Computed properties of TaNb3BC3 (Cm)

This crystal was modelled from NbB (Cmcm) by replacing 25% of the Nb by Ti in an ordered pattern, then replacing Ti by Ta, then replacing 75% of the B by C in an ordered pattern.

How was it computed?
We optimised the atoms and lattice with plane-wave r2SCAN in our DFT code, keeping the symmetry. For comparison we relaxed it with the hybrid HSE06 (our DFT code), PBEsol (our DFT code) and the machine-learned potential PET-OMat-S.

Computing times, on virtual CPUs of a shared AMD EPYC server
Method | k-points | One run
r2SCAN (our DFT code) | 8×8×8 | 92 s on 1 CPU
PBEsol (our DFT code) | 8×8×8 | 70 s on 1 CPU
SCAN (VASP) | 8×8×8 | not given
HSE06 (our DFT code) | 7×7×7 | 65 s on 4 CPUs
PET-OMat-S | n/a | under 1 s on 1 CPU
One run is the wall time to compute the 8-atom cell from scratch, at fixed geometry with those k-points, plus any analysis of its bands, orbitals and charges, which differs between methods.

The formation energy's elemental references include diamond-cubic C. HSE06 tends to make a metal's bands too wide and its moments too large, so a GGA is often nearer to measurement. The density of states is a broadened average over interpolated bands, and can be 20% or more from the value at the Fermi level itself.

What does the calculation predict?
Property | r2SCAN | HSE06 | PBEsol | PET-OMat-S
Formation energy (eV/atom) | −0.234 | −0.257 | −0.247 | −0.157
Volume per atom (Å³) | 11.02 | 10.86 | 10.79 | 11.14
Bulk modulus (GPa) | n/a | n/a | 295 | 271
Density of states within 0.4 eV of E_F (states/eV per atom) | 0.33 | 0.26 | 0.35 | n/a
Shear modulus (GPa) | n/a | n/a | 149 | 116
Debye temperature from elasticity (K) | n/a | n/a | 588 | 522

It has no band gap in r2SCAN. It has none in HSE06 either.

What is known of its stability?
At 0 K, r2SCAN finds no imaginary vibration at the zone centre.

Where are the atoms?
The crystal is monoclinic (Cm). Its primitive cell in extended XYZ format, in Å:
8
Lattice="3.1678 -0.0028 3.3765 -3.1678 0.0028 3.3765 1.5877 -4.1235 0" pbc="T T T"
C -1.575 -0.793 4.221
C 3.17 -3.44 2.858
C 0.002 -3.437 2.206
B 1.579 -0.437 4.221
Ta 1.776 -3.026 0.844
Nb 1.4 -3.038 4.221
Nb -0.001 -1.161 5.945
Nb -0.001 -1.161 2.496